Relaxed structures: Ba2TiNbO6

One point defect at a time was put into Ba2TiNbO6: Nb vacancy; Ba vacancy; Ti interstitial. The perfect cell has 40 atoms. Its lattice was held, and the atoms relaxed.

Ba2TiNbO6 (Fm-3m), relaxed in r2SCAN+SOC:
{"group": "Fm-3m", "cell": {"a": 8.098}, "sites": [["Ba", "8c", 0.25, 0.25, 0.25], ["Nb", "4b", 0, 0, 0.5], ["O", "24e", 0, 0, 0.2493], ["Ti", "4a", 0, 0, 0]]}

A neutral Nb vacancy in Ba2TiNbO6 (Fm-3m), 40-atom cell, relaxed in r2SCAN:
{"group": "R3m", "cell": {"a": 11.452, "c": 14.026}, "sites": [["Ba", "3a", 0, 0, 0.2634], ["Ba", "3a", 0, 0, 0.7349], ["Ba", "9b", 0.0174, 0.5087, 0.2441], ["Ba", "9b", 0.1758, 0.3516, 0.0865], ["Nb", "9b", 0.1694, 0.3388, 0.8291], ["O", "9b", 0.0816, 0.1631, 0.9209], ["O", "9b", 0.0917, 0.1833, 0.4095], ["O", "9b", 0.1686, 0.0843, 0.0874], ["O", "9b", 0.1823, 0.0911, 0.592], ["O", "18c", 0.0028, 0.2503, 0.7533], ["O", "18c", 0.0833, 0.4143, 0.9176], ["Ti", "3a", 0, 0, 0.987], ["Ti", "9b", 0.0021, 0.501, 0.9978]]}

A neutral Nb vacancy in Ba2TiNbO6 (Fm-3m), 40-atom cell, relaxed in PBEsol:
{"group": "R3m", "cell": {"a": 11.377, "c": 13.934}, "sites": [["Ba", "3a", 0, 0, 0.2639], ["Ba", "3a", 0, 0, 0.7348], ["Ba", "9b", 0.018, 0.509, 0.2443], ["Ba", "9b", 0.176, 0.352, 0.087], ["Nb", "9b", 0.1694, 0.3388, 0.8302], ["O", "9b", 0.0819, 0.1639, 0.9203], ["O", "9b", 0.0909, 0.1818, 0.4096], ["O", "9b", 0.1679, 0.0839, 0.0866], ["O", "9b", 0.1814, 0.0907, 0.5909], ["O", "18c", 0.0018, 0.2495, 0.7528], ["O", "18c", 0.0831, 0.4141, 0.9175], ["Ti", "3a", 0, 0, 0.9882], ["Ti", "9b", 0.0006, 0.5003, 0.9992]]}

A neutral Nb vacancy in Ba2TiNbO6 (Fm-3m), 40-atom cell, relaxed in r2SCAN+SOC:
{"group": "R3m", "cell": {"a": 11.452, "c": 14.026}, "sites": [["Ba", "3a", 0, 0, 0.2634], ["Ba", "3a", 0, 0, 0.7349], ["Ba", "9b", 0.0175, 0.5087, 0.244], ["Ba", "9b", 0.1758, 0.3517, 0.0865], ["Nb", "9b", 0.1694, 0.3387, 0.829], ["O", "9b", 0.0816, 0.1631, 0.921], ["O", "9b", 0.0917, 0.1834, 0.4095], ["O", "9b", 0.1686, 0.0843, 0.0874], ["O", "9b", 0.1823, 0.0911, 0.592], ["O", "18c", 0.0028, 0.2503, 0.7534], ["O", "18c", 0.0833, 0.4143, 0.9176], ["Ti", "3a", 0, 0, 0.987], ["Ti", "9b", 0.0022, 0.5011, 0.9977]]}

A neutral Ba vacancy in Ba2TiNbO6 (Fm-3m), 40-atom cell, relaxed in r2SCAN:
{"group": "P-43m", "cell": {"a": 8.098}, "sites": [["Ba", "1b", 0.5, 0.5, 0.5], ["Ba", "3c", 0, 0.5, 0.5], ["Ba", "3d", 0, 0, 0.5], ["Nb", "4e", 0.2417, 0.2417, 0.2417], ["O", "12i", 0.0008, 0.254, 0.254], ["O", "12i", 0.2496, 0.2496, 0.5018], ["Ti", "4e", 0.2524, 0.2524, 0.7476]]}

A neutral Ba vacancy in Ba2TiNbO6 (Fm-3m), 40-atom cell, relaxed in PBEsol:
{"group": "P-43m", "cell": {"a": 8.045}, "sites": [["Ba", "1b", 0.5, 0.5, 0.5], ["Ba", "3c", 0, 0.5, 0.5], ["Ba", "3d", 0, 0, 0.5], ["Nb", "4e", 0.2445, 0.2445, 0.2445], ["O", "12i", 0.0008, 0.2541, 0.7459], ["O", "12i", 0.2497, 0.2497, 0.5007], ["Ti", "4e", 0.2493, 0.2493, 0.7507]]}

A neutral Ba vacancy in Ba2TiNbO6 (Fm-3m), 40-atom cell, relaxed in r2SCAN+SOC:
{"group": "P-43m", "cell": {"a": 8.098}, "sites": [["Ba", "1b", 0.5, 0.5, 0.5], ["Ba", "3c", 0, 0.5, 0.5], ["Ba", "3d", 0, 0, 0.5], ["Nb", "4e", 0.2418, 0.2418, 0.2418], ["O", "12i", 0.0008, 0.254, 0.254], ["O", "12i", 0.2497, 0.2497, 0.5019], ["Ti", "4e", 0.2524, 0.2524, 0.7476]]}

A neutral Ti interstitial in Ba2TiNbO6 (Fm-3m), 40-atom cell, relaxed in r2SCAN:
{"group": "Cmmm", "cell": {"a": 11.452, "b": 11.452, "c": 8.098}, "sites": [["Ba", "4k", 0, 0, 0.1989], ["Ba", "4l", 0, 0.5, 0.2574], ["Ba", "8m", 0.25, 0.25, 0.2505], ["Nb", "4h", 0.2452, 0, 0.5], ["Nb", "4i", 0, 0.2565, 0], ["O", "8n", 0, 0.2514, 0.2485], ["O", "8o", 0.2475, 0, 0.247], ["O", "8p", 0.1249, 0.3777, 0], ["O", "8p", 0.1271, 0.1278, 0], ["O", "8q", 0.1253, 0.3762, 0.5], ["O", "8q", 0.1254, 0.1328, 0.5], ["Ti", "2d", 0, 0, 0.5], ["Ti", "4g", 0.2458, 0.5, 0], ["Ti", "4j", 0, 0.2514, 0.5]]}

A neutral Ti interstitial in Ba2TiNbO6 (Fm-3m), 40-atom cell, relaxed in PBEsol:
{"group": "Cmmm", "cell": {"a": 11.377, "b": 11.377, "c": 8.045}, "sites": [["Ba", "4k", 0, 0, 0.1935], ["Ba", "4l", 0, 0.5, 0.2571], ["Ba", "8m", 0.25, 0.25, 0.2503], ["Nb", "4h", 0.2458, 0, 0.5], ["Nb", "4i", 0, 0.2567, 0], ["O", "8n", 0, 0.2517, 0.2492], ["O", "8o", 0.2479, 0, 0.2471], ["O", "8p", 0.1249, 0.3781, 0], ["O", "8p", 0.1283, 0.1288, 0], ["O", "8q", 0.1249, 0.1323, 0.5], ["O", "8q", 0.1251, 0.3762, 0.5], ["Ti", "2d", 0, 0, 0.5], ["Ti", "4g", 0.2456, 0.5, 0], ["Ti", "4j", 0, 0.2516, 0.5]]}

A neutral Ti interstitial in Ba2TiNbO6 (Fm-3m), 40-atom cell, relaxed in r2SCAN+SOC:
{"group": "Cmmm", "cell": {"a": 11.452, "b": 11.452, "c": 8.098}, "sites": [["Ba", "4k", 0, 0, 0.1987], ["Ba", "4l", 0, 0.5, 0.2574], ["Ba", "8m", 0.25, 0.25, 0.2505], ["Nb", "4h", 0.2453, 0, 0.5], ["Nb", "4i", 0, 0.2565, 0], ["O", "8n", 0, 0.2514, 0.2485], ["O", "8o", 0.2476, 0, 0.247], ["O", "8p", 0.1249, 0.3777, 0], ["O", "8p", 0.1271, 0.1278, 0], ["O", "8q", 0.1253, 0.3762, 0.5], ["O", "8q", 0.1254, 0.1327, 0.5], ["Ti", "2d", 0, 0, 0.5], ["Ti", "4g", 0.2457, 0.5, 0], ["Ti", "4j", 0, 0.2514, 0.5]]}
